Pt2NiIn4 (R-3m)

The starting structure is a calculated one from the Alexandria database (agm002297035).

Method
Structure relaxed by r2SCAN in the program VASP. Relaxed separately: PBEsol (VASP) and the machine-learned potential PET-OMat-S.

Computing times, on virtual CPUs of a shared Intel Xeon server
Method | k-points | One run
r2SCAN (VASP) | 10×10×10 | 5.7 min on 8 CPUs
PBEsol (VASP) | 10×10×10 | 4.9 min on 4 CPUs
PET-OMat-S | n/a | under 1 s on 1 CPU
One run is the wall time to compute the 7-atom cell from scratch, at fixed geometry with those k-points, plus any analysis of its bands, orbitals and charges, which differs between methods.

The properties listed below are for a state with no moment on Ni. The density of states is a broadened average over interpolated bands, and can be 20% or more from the value at the Fermi level itself.

Properties
Property | r2SCAN | PBEsol | PET-OMat-S
Formation energy (eV/atom) | −0.403 | −0.312 | −0.339
Volume per atom (Å³) | 20.36 | 19.99 | 21.02
Bulk modulus (GPa) | n/a | n/a | 89
Density of states at E_F (states/eV per atom) | 0.50 | 0.52 | n/a

It has no band gap in r2SCAN.

Stability
At 0 K, PET-OMat-S finds no imaginary vibration in a supercell of 28 atoms.

Structure
The crystal is trigonal (R-3m). Its primitive cell in POSCAR format:
Pt2NiIn4
1.0
-2.1236 3.6782 0
2.1236 3.6782 0
-2.1236 -1.2261 -9.1233
Ni In Pt
1 4 2
Direct
0 0 0
0.1988 0.6023 0.4035
0.8012 0.3977 0.5965
0.3761 0.2478 0.8716
0.6239 0.7522 0.1284
0.0931 0.8138 0.7207
0.9069 0.1862 0.2793